Relaxed structures: La2FeZnO6

In La2FeZnO6, every La atom was replaced by Y, Sm or Lu. Each began in the structure of La2FeZnO6, and the atoms and the lattice relaxed within its symmetry.

Lu2FeZnO6 (R-3), spin-polarized, relaxed in r2SCAN (doubtful):
{"group": "R-3", "cell": {"a": 5.441, "c": 13.012}, "sites": [["Fe", "3b", 0, 0, 0.5], ["Lu", "6c", 0, 0, 0.2716], ["O", "18f", 0.0259, 0.4092, 0.2538], ["Zn", "3a", 0, 0, 0]]}

Lu2FeZnO6 (R-3), spin-polarized, relaxed in HSE06:
{"group": "R-3", "cell": {"a": 5.429, "c": 12.694}, "sites": [["Fe", "3b", 0, 0, 0.5], ["Lu", "6c", 0, 0, 0.2689], ["O", "18f", 0.0309, 0.414, 0.2516], ["Zn", "3a", 0, 0, 0]]}

Y2FeZnO6 (R-3), held on the lattice of La2FeZnO6, spin-polarized, relaxed in PBEsol:
{"group": "R-3", "cell": {"a": 5.504, "c": 13.057}, "sites": [["Fe", "3b", 0, 0, 0.5], ["O", "18f", 0.0313, 0.4195, 0.2521], ["Y", "6c", 0, 0, 0.2682], ["Zn", "3a", 0, 0, 0]]}

Y2FeZnO6 (R-3), held on the lattice of La2FeZnO6, spin-polarized, relaxed in r2SCAN (doubtful):
{"group": "R-3", "cell": {"a": 5.569, "c": 13.317}, "sites": [["Fe", "3b", 0, 0, 0.5], ["O", "18f", 0.0269, 0.4155, 0.2536], ["Y", "6c", 0, 0, 0.2696], ["Zn", "3a", 0, 0, 0]]}
